Relaxed structures: Sn6PbSi3

A uniaxial stress strained Sn6PbSi3 along [100]. Positive strain is tensile. Indices refer to the conventional cell of the ordered crystal (Cm). The atoms and the rest of the lattice relaxed, so that the only stress is the imposed one.

Sn6PbSi3 (Cm), -1.5% uniaxial strain along [100], relaxed in r2SCAN (VASP):
{"group": "Cm", "cell": {"a": 22.517, "b": 4.432, "c": 6.317, "beta": 105.36}, "sites": [["Pb", "2a", 0.3991, 0, 0.9329], ["Si", "2a", 0.1045, 0.5, 0.0986], ["Si", "2a", 0.3034, 0.5, 0.2961], ["Si", "2a", 0.3919, 0.5, 0.1683], ["Sn", "2a", 0.007, 0.5, 0.7692], ["Sn", "2a", 0.0963, 0, 0.3176], ["Sn", "2a", 0.1985, 0, 0.6894], ["Sn", "2a", 0.2043, 0.5, 0.9656], ["Sn", "2a", 0.3027, 0, 0.5246], ["Sn", "2a", 0.4923, 0.5, 0.4877]]}

Sn6PbSi3 (Cm), -1.5% uniaxial strain along [100], relaxed in PBEsol (VASP):
{"group": "Cm", "cell": {"a": 22.431, "b": 4.417, "c": 6.292, "beta": 105.3}, "sites": [["Pb", "2a", 0.3993, 0, 0.9329], ["Si", "2a", 0.1047, 0.5, 0.0994], ["Si", "2a", 0.3033, 0.5, 0.2967], ["Si", "2a", 0.3918, 0.5, 0.1673], ["Sn", "2a", 0.0074, 0.5, 0.7697], ["Sn", "2a", 0.0959, 0, 0.3173], ["Sn", "2a", 0.1983, 0, 0.6888], ["Sn", "2a", 0.2046, 0.5, 0.9655], ["Sn", "2a", 0.3028, 0, 0.5248], ["Sn", "2a", 0.4919, 0.5, 0.4876]]}

Sn6PbSi3 (Cm), -3% uniaxial strain along [100], relaxed in r2SCAN (VASP):
{"group": "Cm", "cell": {"a": 22.174, "b": 4.437, "c": 6.344, "beta": 105.12}, "sites": [["Pb", "2a", 0.3988, 0, 0.9338], ["Si", "2a", 0.1043, 0.5, 0.0992], ["Si", "2a", 0.3032, 0.5, 0.297], ["Si", "2a", 0.3922, 0.5, 0.1677], ["Sn", "2a", 0.0073, 0.5, 0.7682], ["Sn", "2a", 0.0964, 0, 0.3164], ["Sn", "2a", 0.1981, 0, 0.6902], ["Sn", "2a", 0.2046, 0.5, 0.9644], ["Sn", "2a", 0.303, 0, 0.524], ["Sn", "2a", 0.4922, 0.5, 0.4891]]}

Sn6PbSi3 (Cm), -3% uniaxial strain along [100], relaxed in PBEsol (VASP):
{"group": "Cm", "cell": {"a": 22.09, "b": 4.424, "c": 6.322, "beta": 105.05}, "sites": [["Pb", "2a", 0.3989, 0, 0.9339], ["Si", "2a", 0.1045, 0.5, 0.1], ["Si", "2a", 0.3029, 0.5, 0.2977], ["Si", "2a", 0.3921, 0.5, 0.1667], ["Sn", "2a", 0.0076, 0.5, 0.7686], ["Sn", "2a", 0.0961, 0, 0.3161], ["Sn", "2a", 0.1979, 0, 0.6896], ["Sn", "2a", 0.2049, 0.5, 0.9641], ["Sn", "2a", 0.3033, 0, 0.5241], ["Sn", "2a", 0.4918, 0.5, 0.4893]]}

Sn6PbSi3 (Cm), -4.5% uniaxial strain along [100], relaxed in r2SCAN (VASP):
{"group": "Cm", "cell": {"a": 21.831, "b": 4.445, "c": 6.372, "beta": 104.85}, "sites": [["Pb", "2a", 0.1017, 0.5, 0.0652], ["Si", "2a", 0.1075, 0, 0.8329], ["Si", "2a", 0.1972, 0, 0.702], ["Si", "2a", 0.396, 0, 0.9002], ["Sn", "2a", 0.008, 0, 0.5091], ["Sn", "2a", 0.1965, 0.5, 0.4768], ["Sn", "2a", 0.295, 0, 0.037], ["Sn", "2a", 0.3023, 0.5, 0.309], ["Sn", "2a", 0.4033, 0.5, 0.6849], ["Sn", "2a", 0.4925, 0, 0.2329]]}

Sn6PbSi3 (Cm), -4.5% uniaxial strain along [100], relaxed in PBEsol (VASP):
{"group": "Cm", "cell": {"a": 21.748, "b": 4.433, "c": 6.35, "beta": 104.77}, "sites": [["Pb", "2a", 0.3984, 0, 0.9349], ["Si", "2a", 0.1043, 0.5, 0.1006], ["Si", "2a", 0.3026, 0.5, 0.2988], ["Si", "2a", 0.3924, 0.5, 0.1661], ["Sn", "2a", 0.0078, 0.5, 0.7673], ["Sn", "2a", 0.0964, 0, 0.3147], ["Sn", "2a", 0.1975, 0, 0.6905], ["Sn", "2a", 0.2053, 0.5, 0.9627], ["Sn", "2a", 0.3037, 0, 0.5232], ["Sn", "2a", 0.4916, 0.5, 0.4911]]}

Sn6PbSi3 (Cm), -4.5% uniaxial strain along [100], other dimensions held, relaxed in r2SCAN (VASP):
{"group": "Cm", "cell": {"a": 21.831, "b": 4.428, "c": 6.269, "beta": 104.9}, "sites": [["Pb", "2a", 0.3988, 0, 0.935], ["Si", "2a", 0.1044, 0.5, 0.1006], ["Si", "2a", 0.303, 0.5, 0.2985], ["Si", "2a", 0.3921, 0.5, 0.1659], ["Sn", "2a", 0.0076, 0.5, 0.7673], ["Sn", "2a", 0.0962, 0, 0.3148], ["Sn", "2a", 0.1977, 0, 0.6907], ["Sn", "2a", 0.205, 0.5, 0.9635], ["Sn", "2a", 0.3034, 0, 0.5235], ["Sn", "2a", 0.4918, 0.5, 0.4903]]}

Sn6PbSi3 (Cm), -4.5% uniaxial strain along [100], other dimensions held, relaxed in PBEsol (VASP):
{"group": "Cm", "cell": {"a": 21.748, "b": 4.411, "c": 6.244, "beta": 104.87}, "sites": [["Pb", "2a", 0.101, 0.5, 0.0648], ["Si", "2a", 0.1081, 0, 0.8353], ["Si", "2a", 0.1972, 0, 0.7005], ["Si", "2a", 0.3953, 0, 0.8984], ["Sn", "2a", 0.0087, 0, 0.5098], ["Sn", "2a", 0.1964, 0.5, 0.4762], ["Sn", "2a", 0.2947, 0, 0.0368], ["Sn", "2a", 0.3025, 0.5, 0.3101], ["Sn", "2a", 0.4042, 0.5, 0.6856], ["Sn", "2a", 0.4919, 0, 0.2324]]}
